Relaxed structures: InScZnO4

One point defect at a time was put into InScZnO4: O vacancy (next to 3 In and 1 Zn); O vacancy (next to 1 Sc and 3 Zn). The perfect cell has 28 atoms. Its lattice was held, and the atoms relaxed.

A neutral O vacancy (next to 3 In and 1 Zn) in InScZnO4 (R3m), 28-atom cell, relaxed in LDA (Quantum ESPRESSO):
{"group": "R3m", "cell": {"a": 6.723, "c": 26.035}, "sites": [["In", "3a", 0, 0, 0.9988], ["In", "9b", 0.1673, 0.3345, 0.3348], ["O", "3a", 0, 0, 0.1335], ["O", "3a", 0, 0, 0.2942], ["O", "3a", 0, 0, 0.8821], ["O", "9b", 0.0027, 0.5014, 0.7049], ["O", "9b", 0.0058, 0.5029, 0.2935], ["O", "9b", 0.1669, 0.3338, 0.2121], ["O", "9b", 0.1701, 0.3402, 0.4647], ["Sc", "3a", 0, 0, 0.2148], ["Sc", "9b", 0.1672, 0.3344, 0.5455], ["Zn", "3a", 0, 0, 0.7667], ["Zn", "9b", 0.0021, 0.501, 0.7797]]}

A neutral O vacancy (next to 1 Sc and 3 Zn) in InScZnO4 (R3m), 28-atom cell, relaxed in LDA (Quantum ESPRESSO):
{"group": "R3m", "cell": {"a": 6.723, "c": 26.035}, "sites": [["In", "3a", 0, 0, 0.9977], ["In", "9b", 0.168, 0.336, 0.3347], ["O", "3a", 0, 0, 0.2947], ["O", "3a", 0, 0, 0.7052], ["O", "3a", 0, 0, 0.8795], ["O", "9b", 0.0017, 0.5009, 0.1315], ["O", "9b", 0.0033, 0.5016, 0.7043], ["O", "9b", 0.0038, 0.5019, 0.2918], ["O", "9b", 0.0052, 0.5026, 0.8771], ["Sc", "3a", 0, 0, 0.2193], ["Sc", "9b", 0.0004, 0.5002, 0.2114], ["Zn", "3a", 0, 0, 0.7799], ["Zn", "9b", 0.0256, 0.5128, 0.7796]]}
